Relaxed structures: Ru7Co

Biaxial strain was applied to Ru7Co in the (001) plane. Positive strain is tensile. Indices refer to the conventional cell of the ordered crystal (Pmmm). On the cubic axes of the simpler crystal in which Ru and Co aren't told apart, (001) is of the type {110}. The atoms and the rest of the lattice relaxed, so that the only stress is the imposed one.

Ru7Co (Pmmm), +0.8% biaxial strain in the (001) plane, spin-polarized, relaxed in PBE (VASP):
{"group": "Pmmm", "cell": {"a": 2.704, "b": 3.798, "c": 10.61}, "sites": [["Co", "1h", 0.5, 0.5, 0.5], ["Ru", "1f", 0.5, 0.5, 0], ["Ru", "2q", 0, 0, 0.1251], ["Ru", "2q", 0, 0, 0.3793], ["Ru", "2t", 0.5, 0.5, 0.256]]}

Ru7Co (Pmmm), +1.6% biaxial strain in the (001) plane, spin-polarized, relaxed in PBE (VASP):
{"group": "Pmmm", "cell": {"a": 2.726, "b": 3.828, "c": 10.566}, "sites": [["Co", "1h", 0.5, 0.5, 0.5], ["Ru", "1f", 0.5, 0.5, 0], ["Ru", "2q", 0, 0, 0.1251], ["Ru", "2q", 0, 0, 0.3791], ["Ru", "2t", 0.5, 0.5, 0.2559]]}

Ru7Co (Pmmm), +2.4% biaxial strain in the (001) plane, spin-polarized, relaxed in PBE (VASP):
{"group": "Pmmm", "cell": {"a": 2.747, "b": 3.858, "c": 10.523}, "sites": [["Co", "1h", 0.5, 0.5, 0.5], ["Ru", "1f", 0.5, 0.5, 0], ["Ru", "2q", 0, 0, 0.1251], ["Ru", "2q", 0, 0, 0.379], ["Ru", "2t", 0.5, 0.5, 0.2559]]}

Ru7Co (Pmmm), +2.4% biaxial strain in the (001) plane, other dimensions held, spin-polarized, relaxed in PBE (VASP):
{"group": "Pmmm", "cell": {"a": 2.747, "b": 3.858, "c": 10.656}, "sites": [["Co", "1h", 0.5, 0.5, 0.5], ["Ru", "1f", 0.5, 0.5, 0], ["Ru", "2q", 0, 0, 0.1248], ["Ru", "2q", 0, 0, 0.3788], ["Ru", "2t", 0.5, 0.5, 0.2558]]}
